Cubic Co2RuAl from first principles

Co2RuAl was built from Co2FeAl (Fm-3m) by replacing Fe by Ru.

Structure relaxed by PBEsol in the program VASP. Also run on that structure: LAK (VASP). Relaxed separately: the machine-learned potential PET-OMat-S.

Computing times, on virtual CPUs of a shared server
Method | k-points | One run
PBEsol (VASP) | 11×11×11 | 1.8 min on 1 CPU
LAK (VASP) | 11×11×11 | 7 min on 1 CPU
PET-OMat-S | n/a | under 1 s on 1 CPU
One run is the wall time to compute the 4-atom cell from scratch, at fixed geometry with those k-points, plus any analysis of its bands, orbitals and charges, which differs between methods.

The plasma energy is the unscreened one, from the bands' slopes on the Fermi surface, which was sampled on a fine grid of its own, and not on the k-mesh. It is not the plasmon's energy, which is shifted by transitions between bands. Among metals that have been measured, Drude fits to optical data mostly come within 10% of such values for simple and noble metals. They are up to about 40% lower for transition metals and their compounds, and lower still for strongly correlated ones. Bulk Co2RuAl was computed with parallel spins. At its relaxed geometry under PBEsol, one antiparallel start ends about 90 meV per magnetic atom higher, and no other order was tried.

The crystal is cubic (Fm-3m). Its primitive cell in POSCAR format:
Co2RuAl
1.0
0 2.8858 2.8858
2.8858 0 2.8858
2.8858 2.8858 0
Al Ru Co
1 1 2
Direct
0 0 0
0.5 0.5 0.5
0.25 0.25 0.25
0.75 0.75 0.75

Method | Formation energy (eV/atom) | Spin moment per atom (μB) | Volume per atom (Å³) | Drude plasma energy (mean over directions), in eV
PBEsol | −0.129 | 1.01 | 12.02 | 4.81
PET-OMat-S | −0.143 | n/a | 12.46 | n/a
LAK | n/a | 1.22 | n/a | n/a

It has no band gap in PBEsol, and the states at the Fermi level are mainly Co d and Ru d.

At 0 K, PET-OMat-S finds no imaginary vibration in a supercell of 32 atoms.